Relaxed structures: La2Pd3AlSi4

One point defect at a time was put into La2Pd3AlSi4: Si-on-Pd antisite (5-fold site); La-on-Pd antisite (5-fold site). The perfect cell has 30 atoms. Its lattice was held, and the atoms relaxed.

La2Pd3AlSi4 (P-4m2), relaxed in r2SCAN:
{"group": "P-4m2", "cell": {"a": 4.227, "c": 10.342}, "sites": [["Al", "1b", 0.5, 0.5, 0], ["La", "2g", 0, 0.5, 0.7426], ["Pd", "1a", 0, 0, 0], ["Pd", "2g", 0, 0.5, 0.3811], ["Si", "1c", 0.5, 0.5, 0.5], ["Si", "1d", 0, 0, 0.5], ["Si", "2g", 0, 0.5, 0.141]]}

La2Pd3AlSi4 (P-4m2), relaxed in PBEsol:
{"group": "P-4m2", "cell": {"a": 4.2, "c": 10.217}, "sites": [["Al", "1b", 0.5, 0.5, 0], ["La", "2g", 0, 0.5, 0.7426], ["Pd", "1a", 0, 0, 0], ["Pd", "2g", 0, 0.5, 0.381], ["Si", "1c", 0.5, 0.5, 0.5], ["Si", "1d", 0, 0, 0.5], ["Si", "2g", 0, 0.5, 0.142]]}

La2Pd3AlSi4 (P-4m2), relaxed in r2SCAN+SOC:
{"group": "P-4m2", "cell": {"a": 4.231, "c": 10.321}, "sites": [["Al", "1b", 0.5, 0.5, 0], ["La", "2g", 0, 0.5, 0.7426], ["Pd", "1a", 0, 0, 0], ["Pd", "2g", 0, 0.5, 0.3813], ["Si", "1c", 0.5, 0.5, 0.5], ["Si", "1d", 0, 0, 0.5], ["Si", "2g", 0, 0.5, 0.1409]]}

A neutral Si-on-Pd antisite (5-fold site) in La2Pd3AlSi4 (P-4m2), 30-atom cell, relaxed in r2SCAN:
30
Lattice="4.2272 4.2272 0 -8.4545 4.2272 0 0 0 10.3421" pbc="T T T"
Al -2.204 2.106 0.01
Al -6.25 6.348 0.01
Si -6.339 4.229 1.459
Si -2.115 4.226 1.459
Si 2.114 4.227 1.474
La 0 2.114 2.552
La -4.252 2.126 2.654
La -4.203 6.329 2.654
Pd -2.085 4.184 3.956
Pd 2.114 4.227 3.999
Pd -6.369 4.271 3.956
Si -4.227 4.227 5.143
Si -2.114 6.341 5.129
Si 0.01 0.038 5.171
Si -2.064 2.117 5.186
Si 2.064 2.11 5.186
Si -0.01 4.189 5.171
Pd 0.001 6.332 6.371
Pd -4.228 6.35 6.371
Si 0 2.114 6.575
La -6.355 4.245 7.645
La -2.099 4.21 7.645
La 2.114 4.227 7.648
Si -4.249 2.144 8.861
Si -4.206 6.311 8.861
Si 0 2.114 9.024
Pd -4.227 4.227 10.337
Pd -0.001 4.275 10.314
Al -2.114 6.341 10.336
Pd -4.227 8.407 10.314

A neutral Si-on-Pd antisite (5-fold site) in La2Pd3AlSi4 (P-4m2), 30-atom cell, relaxed in PBEsol:
30
Lattice="4.2002 4.2002 0 -8.4003 4.2002 0 0 0 10.2168" pbc="T T T"
Al -2.203 2.095 0.013
Al -6.198 6.305 0.013
Si -6.298 4.199 1.453
Si -2.103 4.202 1.453
Si 2.1 4.2 1.465
La 0 2.1 2.515
La -4.223 2.111 2.624
La -4.177 6.289 2.624
Pd -6.327 4.242 3.903
Pd -2.073 4.159 3.903
Pd 2.1 4.2 3.938
Si 0.006 0.039 5.104
Si -2.052 2.1 5.12
Si 2.052 2.1 5.12
Si -4.2 4.2 5.08
Si -0.006 4.161 5.104
Si -2.1 6.3 5.064
Pd -4.201 6.31 6.292
Pd 0.001 6.29 6.292
Si 0 2.1 6.517
La -6.323 4.225 7.55
La -2.077 4.175 7.55
La 2.1 4.2 7.559
Si -4.228 2.135 8.735
Si -4.172 6.265 8.735
Si 0 2.1 8.934
Pd -4.2 4.2 10.208
Pd -0.003 4.259 10.193
Al -2.1 6.3 10.211
Pd -4.197 8.342 10.193

A neutral Si-on-Pd antisite (5-fold site) in La2Pd3AlSi4 (P-4m2), 30-atom cell, relaxed in r2SCAN+SOC:
30
Lattice="4.231 4.231 0 -8.4619 4.231 0 0 0 10.321" pbc="T T T"
Al -2.207 2.108 0.01
Al -6.255 6.353 0.01
Si -6.345 4.232 1.457
Si -2.117 4.23 1.457
Si 2.115 4.231 1.471
La 0 2.115 2.546
La -4.256 2.128 2.649
La -4.206 6.334 2.649
Pd -2.086 4.187 3.95
Pd -6.375 4.275 3.95
Pd 2.115 4.231 3.992
Si -4.231 4.231 5.133
Si -2.115 6.346 5.119
Si 0.009 0.038 5.16
Si -2.067 2.119 5.176
Si 2.067 2.112 5.176
Si -0.009 4.193 5.16
Pd 0 6.337 6.356
Pd -4.231 6.356 6.356
Si 0 2.115 6.56
La -6.361 4.249 7.628
La -2.101 4.212 7.628
La 2.115 4.231 7.632
Si -4.253 2.146 8.843
Si -4.209 6.316 8.843
Si 0 2.115 9.008
Pd -4.231 4.231 10.315
Pd -0.001 4.28 10.293
Al -2.115 6.346 10.315
Pd -4.23 8.413 10.293

A neutral La-on-Pd antisite (5-fold site) in La2Pd3AlSi4 (P-4m2), 30-atom cell, relaxed in r2SCAN:
30
Lattice="4.2272 4.2272 0 -8.4545 4.2272 0 0 0 10.3421" pbc="T T T"
Al -2.05 2.037 0.041
Al 2.05 2.19 0.041
Pd -4.227 4.227 0.041
Al -2.114 6.341 0.035
Pd -0.052 0.059 0.055
Pd 0.052 4.168 0.055
Si -2.082 4.19 1.437
Si -6.373 4.265 1.437
Si 2.114 4.227 1.564
La -4.28 2.156 2.433
La -4.174 6.298 2.433
La 0 2.114 2.621
Pd -6.314 4.207 3.904
Pd -2.14 4.248 3.904
Pd 2.114 4.227 4.012
Si -2.622 2.192 4.998
Si -0.085 4.734 4.99
Si -5.833 6.263 4.998
Si -4.142 7.948 4.99
Si -4.227 4.227 5.208
Si -2.114 6.341 5.203
La 0 2.114 5.995
Pd -4.31 2.184 6.702
Pd -4.145 6.27 6.702
La 2.114 4.227 7.661
La -6.302 4.191 7.802
La -2.153 4.264 7.802
Si 0 2.114 8.919
Si 0.018 6.326 9.06
Si -4.246 6.356 9.06

A neutral La-on-Pd antisite (5-fold site) in La2Pd3AlSi4 (P-4m2), 30-atom cell, relaxed in PBEsol:
30
Lattice="4.2002 4.2002 0 -8.4003 4.2002 0 0 0 10.2168" pbc="T T T"
Al -2.038 2.021 0.044
Al 2.038 2.179 0.044
Pd -4.2 4.2 0.038
Al -2.1 6.3 0.03
Pd -0.052 0.057 0.056
Pd 0.052 4.144 0.056
Si -6.333 4.238 1.424
Si -2.067 4.162 1.424
Si 2.1 4.2 1.559
La -4.254 2.144 2.408
La -4.146 6.256 2.408
La 0 2.1 2.604
Pd -6.27 4.179 3.851
Pd -2.13 4.222 3.851
Pd 2.1 4.2 3.97
Si -2.581 2.176 4.935
Si -0.083 4.679 4.926
Si -5.819 6.224 4.935
Si -4.117 7.921 4.926
Si -4.2 4.2 5.149
Si -2.1 6.3 5.14
La 0 2.1 5.947
Pd -4.279 2.166 6.607
Pd -4.122 6.234 6.607
La 2.1 4.2 7.563
La -6.27 4.171 7.701
La -2.13 4.229 7.701
Si 0 2.1 8.811
Si -4.222 6.316 8.944
Si 0.021 6.285 8.944

A neutral La-on-Pd antisite (5-fold site) in La2Pd3AlSi4 (P-4m2), 30-atom cell, relaxed in r2SCAN+SOC:
30
Lattice="4.231 4.231 0 -8.4619 4.231 0 0 0 10.321" pbc="T T T"
Al -2.051 2.037 0.041
Al 2.051 2.194 0.041
Pd -4.231 4.231 0.04
Al -2.115 6.346 0.035
Pd -0.055 0.059 0.055
Pd 0.055 4.172 0.055
Si -2.081 4.192 1.432
Si -6.38 4.27 1.432
Si 2.115 4.231 1.562
La -4.284 2.159 2.426
La -4.178 6.303 2.426
La 0 2.115 2.614
Pd -6.319 4.212 3.899
Pd -2.143 4.25 3.899
Pd 2.115 4.231 4.007
Si -2.624 2.193 4.99
Si -0.085 4.738 4.979
Si -5.838 6.269 4.99
Si -4.146 7.955 4.979
Si -4.231 4.231 5.199
Si -2.115 6.346 5.191
La 0 2.115 5.979
Pd -4.316 2.186 6.687
Pd -4.146 6.276 6.687
La 2.115 4.231 7.646
La -6.306 4.195 7.789
La -2.156 4.267 7.789
Si 0 2.115 8.901
Si 0.019 6.331 9.043
Si -4.25 6.362 9.043
